Relaxed structures: Nb2CN

Films of Nb2CN with (100) faces were cut to different thicknesses. Each has the bulk's composition, and bare surfaces. Indices refer to the conventional cell of the ordered crystal (Imm2). On the hexagonal axes of the simpler crystal in which C and N aren't told apart, (100) is of the type {11-20}. The in-plane lattice was held at the bulk's, and all atoms relaxed.

Nb2CN (Imm2), relaxed in PBEsol (Quantum ESPRESSO):
{"group": "Imm2", "cell": {"a": 3.023, "b": 10.814, "c": 5.223}, "sites": [["C", "4d", 0, 0.1253, 0.0026], ["N", "4d", 0, 0.3756, 0.9975], ["Nb", "2a", 0, 0, 0.3333], ["Nb", "2b", 0, 0.5, 0.3348], ["Nb", "4d", 0, 0.2517, 0.6658]]}

The (100) surface of Nb2CN (Imm2), 4.5 Å film, relaxed in PBEsol (Quantum ESPRESSO):
24
Lattice="5.2231 0 0 0 10.8135 0 0 0 16.0229" pbc="T T F"
C 2.597 1.353 6.534
C 2.597 9.46 6.534
Nb 1.112 0 6.601
Nb 4.093 2.751 6.628
N 2.633 4.064 6.604
N 2.633 6.75 6.604
Nb 4.093 8.062 6.628
Nb 1.138 5.407 6.654
Nb 3.582 0 8.011
N 5.212 1.348 8.011
Nb 1.627 2.653 8.011
C 0.011 4.054 8.011
Nb 3.605 5.407 8.011
C 0.011 6.759 8.011
Nb 1.627 8.16 8.011
N 5.212 9.465 8.011
Nb 1.112 0 9.422
Nb 4.093 2.751 9.394
N 2.633 4.064 9.419
Nb 1.138 5.407 9.369
N 2.633 6.75 9.419
Nb 4.093 8.062 9.394
C 2.597 1.353 9.489
C 2.597 9.46 9.489

The (100) surface of Nb2CN (Imm2), 6.0 Å film, relaxed in PBEsol (Quantum ESPRESSO):
32
Lattice="5.2231 0 0 0 10.8135 0 0 0 17.5344" pbc="T T F"
Nb 1.125 0 6.54
C 2.609 1.37 6.499
C 2.609 9.444 6.499
Nb 4.102 2.752 6.636
Nb 4.102 8.062 6.636
N 2.621 4.075 6.651
Nb 1.113 5.407 6.696
N 2.621 6.738 6.651
Nb 3.555 0 7.909
N 0.002 1.348 7.906
N 0.002 9.466 7.906
Nb 1.664 2.681 7.972
C 5.222 4.062 8.007
C 5.222 6.752 8.007
Nb 1.664 8.133 7.972
Nb 3.551 5.407 8.064
Nb 0.94 0 9.47
C 2.61 1.345 9.528
C 2.61 9.469 9.528
Nb 4.275 2.726 9.562
N 2.614 4.059 9.628
Nb 0.943 5.407 9.625
N 2.614 6.754 9.628
Nb 4.275 8.088 9.562
Nb 3.725 0 10.838
N 0.009 1.331 10.884
Nb 1.491 2.655 10.899
Nb 1.491 8.158 10.899
N 0.009 9.482 10.884
C 5.221 4.037 11.036
Nb 3.736 5.407 10.994
C 5.221 6.776 11.036

The (100) surface of Nb2CN (Imm2), 7.6 Å film, relaxed in PBEsol (Quantum ESPRESSO):
40
Lattice="5.2231 0 0 0 10.8135 0 0 0 19.0458" pbc="T T F"
C 2.596 1.365 6.529
C 2.596 9.449 6.529
Nb 1.115 0 6.575
Nb 4.112 2.78 6.611
N 2.626 4.065 6.62
Nb 1.104 5.407 6.633
N 2.626 6.749 6.62
Nb 4.112 8.033 6.611
Nb 3.53 0 7.983
N 5.22 1.347 7.973
Nb 1.682 2.674 8.004
C 0.004 4.055 7.974
Nb 3.547 5.407 8.02
C 0.004 6.758 7.974
Nb 1.682 8.14 8.004
N 5.22 9.467 7.973
Nb 0.911 0 9.523
C 2.6 1.347 9.523
Nb 4.315 2.714 9.523
N 2.631 4.056 9.523
Nb 0.91 5.407 9.523
N 2.631 6.757 9.523
Nb 4.315 8.1 9.523
C 2.6 9.467 9.523
Nb 1.682 2.674 11.042
Nb 3.547 5.407 11.026
Nb 1.682 8.14 11.042
Nb 3.53 0 11.063
N 5.22 1.347 11.073
C 0.004 4.055 11.072
C 0.004 6.758 11.072
N 5.22 9.467 11.073
Nb 4.112 2.78 12.435
N 2.626 4.065 12.426
Nb 1.104 5.407 12.413
N 2.626 6.749 12.426
Nb 4.112 8.033 12.435
Nb 1.115 0 12.47
C 2.596 1.365 12.517
C 2.596 9.449 12.517
